Crystal record: NaSnAs (R3m)

NaSnAs was modelled from KSnAs (R3m) by replacing K by Na.

VASP relaxed the cell in r2SCAN, with PBE PAW potentials (Na_pv, As, Sn_d), a 450 eV cutoff, Gaussian smearing of 0.02 eV. That geometry also served for the hybrid HSE06 (VASP).

Computing times, on virtual CPUs of a shared Intel Xeon server
Method | k-points | One run
r2SCAN (VASP) | 9×9×9 | not given
rMS-RPBEl (VASP) | 9×9×9 | not given
MS2 (GPAW) | 9×9×9 | 3.1 min on 4 CPUs
PBEsol0 (VASP) | 5×5×5 | not given
HSE06 (VASP) | 5×5×5 | not given
RPA@r2SCAN (VASP) | n/a | not given
One run is the wall time to compute the 3-atom cell from scratch, at fixed geometry with those k-points, plus any analysis of its bands, orbitals and charges, which differs between methods. The RPA's time for a cell covers about twenty starts of its program, on the primitive cell and several k-meshes, which count as one run.

A mobility here is the drift mobility that phonons alone allow, with no impurities, defects or alloy disorder; a Hall mobility can be 0.6 to 2 times that. It is from the Boltzmann equation at the r2SCAN geometry, with bands fitted to a separate HSE06 run and spin–orbit coupling added. The phonons and couplings are PBEsol's, as the program for them takes no meta-GGA. The phonons are adjusted to match the speeds of sound and zone-centre vibrations of r2SCAN (VASP), and PBEsol's permittivity is lowered by a rule tuned to measured ones. In tests with r2SCAN the mobility was 0.7 to 1.2 times the highest measured one for the purest crystals (Si, Ge, GaAs and InP). Across 33 crystals this ratio was typically 1.3, as it was with PBEsol, and between 0.8 and 5 in four cases out of five. A change of under about 10% can be numerical.

Trigonal, R3m (No. 160, hexagonal axes), with a = 4.012 Å, c = 17.753 Å
Na 3a (0, 0, 0.0019)
As 3a (0, 0, 0.7835)
Sn 3a (0, 0, 0.1948)

Method | Band gap (eV) | Formation energy (eV/atom) | Volume per atom (Å³) | Electron mobility at 300 K (mean over directions), in cm²/(V s)
r2SCAN | 0.66 | −0.416 | 27.49 | 178
HSE06 | 0.81 | n/a | n/a | n/a

In r2SCAN the gap is indirect; the valence edge is mainly As p and Sn p. The hybrid PBEsol0 in the program VASP disagrees on the band gap, giving 1.40 eV. Local-orbital LDA in the program GPAW disagrees on the band gap, giving 0.27 eV.

A sample of this composition has been made, with a cell that fits P63mc (Ochs et al., 2021).

At 0 K, r2SCAN finds no imaginary vibration at the zone centre. The RPA's numerical error is about 5 meV per atom in a crystal with a clear gap and 15 in one without, or at times three times that, so it doesn't resolve smaller differences. In RPA@r2SCAN (VASP), at the r2SCAN geometry, this crystal's formation energy from the elements is −0.405 eV/atom.